Relaxed structures: CdZnTe2

In CdZnTe2, every Cd atom was replaced by Mg or Hg. Each began in the structure of CdZnTe2, and the atoms and the lattice relaxed within its symmetry.

CdZnTe2 (R3m), relaxed in WC (SIESTA):
{"group": "R3m", "cell": {"a": 4.415, "c": 43.738}, "sites": [["Cd", "3a", 0, 0, 0.1235], ["Cd", "3a", 0, 0, 0.8784], ["Te", "3a", 0, 0, 0.1871], ["Te", "3a", 0, 0, 0.4323], ["Te", "3a", 0, 0, 0.6872], ["Te", "3a", 0, 0, 0.9422], ["Zn", "3a", 0, 0, 0.3723], ["Zn", "3a", 0, 0, 0.627]]}

MgZnTe2 (R3m), relaxed in WC (SIESTA):
{"group": "R3m", "cell": {"a": 4.406, "c": 43.633}, "sites": [["Mg", "3a", 0, 0, 0.122], ["Mg", "3a", 0, 0, 0.8766], ["Te", "3a", 0, 0, 0.058], ["Te", "3a", 0, 0, 0.3128], ["Te", "3a", 0, 0, 0.5672], ["Te", "3a", 0, 0, 0.8127], ["Zn", "3a", 0, 0, 0.3732], ["Zn", "3a", 0, 0, 0.6275]]}

HgZnTe2 (R3m), relaxed in r2SCAN (VASP):
{"group": "R3m", "cell": {"a": 4.481, "c": 44.131}, "sites": [["Hg", "3a", 0, 0, 0.1215], ["Hg", "3a", 0, 0, 0.8767], ["Te", "3a", 0, 0, 0.0575], ["Te", "3a", 0, 0, 0.3126], ["Te", "3a", 0, 0, 0.568], ["Te", "3a", 0, 0, 0.813], ["Zn", "3a", 0, 0, 0.3728], ["Zn", "3a", 0, 0, 0.6279]]}

HgZnTe2 (R3m), relaxed in WC (SIESTA):
{"group": "R3m", "cell": {"a": 4.432, "c": 43.468}, "sites": [["Hg", "3a", 0, 0, 0.1233], ["Hg", "3a", 0, 0, 0.8778], ["Te", "3a", 0, 0, 0.1871], ["Te", "3a", 0, 0, 0.4327], ["Te", "3a", 0, 0, 0.6876], ["Te", "3a", 0, 0, 0.942], ["Zn", "3a", 0, 0, 0.3723], ["Zn", "3a", 0, 0, 0.6272]]}

HgZnTe2 (R3m), held on the lattice of CdZnTe2, relaxed in r2SCAN (VASP):
{"group": "R3m", "cell": {"a": 4.471, "c": 44.143}, "sites": [["Hg", "3a", 0, 0, 0.1214], ["Hg", "3a", 0, 0, 0.8766], ["Te", "3a", 0, 0, 0.0576], ["Te", "3a", 0, 0, 0.3127], ["Te", "3a", 0, 0, 0.5681], ["Te", "3a", 0, 0, 0.813], ["Zn", "3a", 0, 0, 0.3727], ["Zn", "3a", 0, 0, 0.6279]]}

HgZnTe2 (R3m), held on the lattice of CdZnTe2, relaxed in PBEsol (VASP):
{"group": "R3m", "cell": {"a": 4.433, "c": 43.744}, "sites": [["Hg", "3a", 0, 0, 0.1234], ["Hg", "3a", 0, 0, 0.8785], ["Te", "3a", 0, 0, 0.187], ["Te", "3a", 0, 0, 0.4321], ["Te", "3a", 0, 0, 0.6874], ["Te", "3a", 0, 0, 0.9424], ["Zn", "3a", 0, 0, 0.3722], ["Zn", "3a", 0, 0, 0.6272]]}

HgZnTe2 (R3m), held on the lattice of CdZnTe2, relaxed in WC (SIESTA):
{"group": "R3m", "cell": {"a": 4.415, "c": 43.736}, "sites": [["Hg", "3a", 0, 0, 0.122], ["Hg", "3a", 0, 0, 0.8765], ["Te", "3a", 0, 0, 0.0582], ["Te", "3a", 0, 0, 0.3125], ["Te", "3a", 0, 0, 0.5675], ["Te", "3a", 0, 0, 0.8131], ["Zn", "3a", 0, 0, 0.3727], ["Zn", "3a", 0, 0, 0.6275]]}
